Relaxed structures: Al5InP3As3

Films of Al5InP3As3 with (010) faces were cut to different thicknesses. Each has the bulk's composition, and bare surfaces. Indices refer to the conventional cell of the ordered crystal (Cm). On the hexagonal axes of the simpler crystal in which In and Al aren't told apart, (010) is of the type {11-20}. The in-plane lattice was held at the bulk's, and all atoms relaxed.

The (010) surface of Al5InP3As3 (Cm), 6.0 Å film, relaxed in PBEsol (VASP):
12
Lattice="6.9114 -0.0006 0 -2.2929 6.5073 0 0 0 17.2131" pbc="T T F"
As 4.569 4.084 6.196
P 2.3 0.829 6.513
Al 2.478 3.117 7.011
Al -2.081 6.381 6.961
Al 3.207 0.119 8.607
As 5.583 0.814 8.607
In 5.58 3.437 8.607
P 1.11 4.222 8.607
Al 2.478 3.117 10.203
Al -2.081 6.381 10.252
P 2.3 0.829 10.7
As 4.569 4.084 11.017

The (010) surface of Al5InP3As3 (Cm), 12.0 Å film, relaxed in PBEsol (VASP):
24
Lattice="6.9114 -0.0006 0 -2.2929 6.5073 0 0 0 23.1896" pbc="T T F"
As 4.593 4.055 6.11
P 2.34 0.803 6.579
Al -2.014 6.293 7.016
Al 2.587 3.08 7.115
In 5.717 3.341 8.408
Al 3.317 0.042 8.589
As 5.666 0.756 8.61
P 1.191 4.164 8.668
Al -0.022 0.08 10.635
P 2.233 0.865 10.587
As 4.507 4.144 10.617
Al 2.191 3.282 10.662
Al 3.338 0.029 12.528
As 5.653 0.89 12.572
Al -1.168 3.334 12.555
P 1.087 4.119 12.602
P 2.338 0.911 14.522
Al 2.17 3.296 14.601
As 4.519 4.009 14.579
In 6.863 0.088 14.782
Al 1.44 6.334 16.074
Al -0.868 3.039 16.174
P 1.193 4.057 16.61
As 5.74 0.801 17.08

The (010) surface of Al5InP3As3 (Cm), 17.9 Å film, relaxed in PBEsol (VASP):
36
Lattice="6.9114 -0.0006 0 -2.2929 6.5073 0 0 0 29.166" pbc="T T F"
As 4.617 4.027 6.111
P 2.369 0.787 6.598
Al -1.988 6.271 6.994
Al 2.61 3.066 7.132
In -1.172 3.326 8.415
Al 3.338 0.027 8.614
As 5.686 0.739 8.569
P 1.214 4.148 8.692
Al 0.008 0.061 10.578
P 2.26 0.847 10.621
As 4.531 4.129 10.625
Al 2.216 3.265 10.685
As 5.655 0.888 12.471
Al 3.361 0.017 12.58
Al -1.148 3.314 12.566
P 1.101 4.109 12.629
In -0.006 0.051 14.583
P 2.382 0.879 14.583
Al 2.219 3.263 14.583
As 4.564 3.976 14.583
P 1.101 4.109 16.537
Al 3.361 0.017 16.586
Al -1.148 3.314 16.6
As 5.655 0.888 16.695
P 2.26 0.847 18.545
Al 2.216 3.265 18.48
As 4.531 4.129 18.541
Al 0.008 0.061 18.588
P 1.214 4.148 20.474
Al 3.338 0.027 20.552
As 5.686 0.739 20.597
In -1.172 3.326 20.751
Al 2.61 3.066 22.034
Al -1.988 6.271 22.172
P 2.369 0.787 22.568
As 4.617 4.027 23.055
